Orthorhombic ZrGeW2Si2 from first principles

ZrGeW2Si2 was modelled from HfTiW2Si2 (Amm2; itself made from TiSi2 by substitution) by replacing Ti by Ge, then replacing Hf by Zr.

The geometry is from r2SCAN (our DFT code, 500 eV cutoff) under symmetry constraints. Values from the hybrid HSE06 (our DFT code), PBEsol (our DFT code) and the machine-learned potential PET-OMAD-S follow a separate relaxation.

Computing times, on virtual CPUs of a shared Intel Xeon server
Method | k-points | One run
r2SCAN (our DFT code) | 10×11×10 | 2.9 min on 1 CPU
r2SCAN (GPAW) | 10×11×10 | not given
PBEsol (our DFT code) | 10×11×10 | 1.7 min on 1 CPU
r2SCAN+SOC (our DFT code) | 10×11×10 | 2.7 min on 2 CPUs
HSE06 (our DFT code) | 8×9×8 | 2.1 min on 6 CPUs
PET-OMAD-S | n/a | under 1 s on 1 CPU
One run is the wall time to compute the 6-atom cell from scratch, at fixed geometry with those k-points, plus any analysis of its bands, orbitals and charges, which differs between methods.

A machine-learned potential finds that this structure, once disturbed, distorts and gains at least 47 meV per atom. HSE06 tends to make a metal's bands too wide and its moments too large, so a GGA is often nearer to measurement. The density of states is a broadened average over interpolated bands, and can be 20% or more from the value at the Fermi level itself.

Property | r2SCAN | HSE06 | PBEsol | PET-OMAD-S
Formation energy (eV/atom) | 0.104 | 0.074 | −0.017 | −0.028
Volume per atom (Å³) | 15.62 | 15.51 | 15.39 | 15.41
Bulk modulus (GPa) | n/a | n/a | n/a | 176
Density of states at E_F (states/eV per atom) | 0.42 | 0.34 | 0.48 | n/a

It has no band gap in r2SCAN. It has none in HSE06 either.

At 0 K, PET-OMAD-S finds it unstable, with imaginary vibration in a supercell of 48 atoms (down to 38i cm⁻¹). In r2SCAN it is unstable against its elements.

{"space_group": "Amm2 (No. 38)", "abc_angstrom": [3.596, 4.233, 12.315], "angles": [90, 90, 90], "sites": [["Si", "2b", 0.5, 0, 0.2483], ["Si", "2a", 0, 0, 0.7549], ["Ge", "2b", 0.5, 0, 0.9256], ["Zr", "2a", 0, 0, 0.0939], ["W", "2b", 0.5, 0, 0.5914], ["W", "2a", 0, 0, 0.3859]]}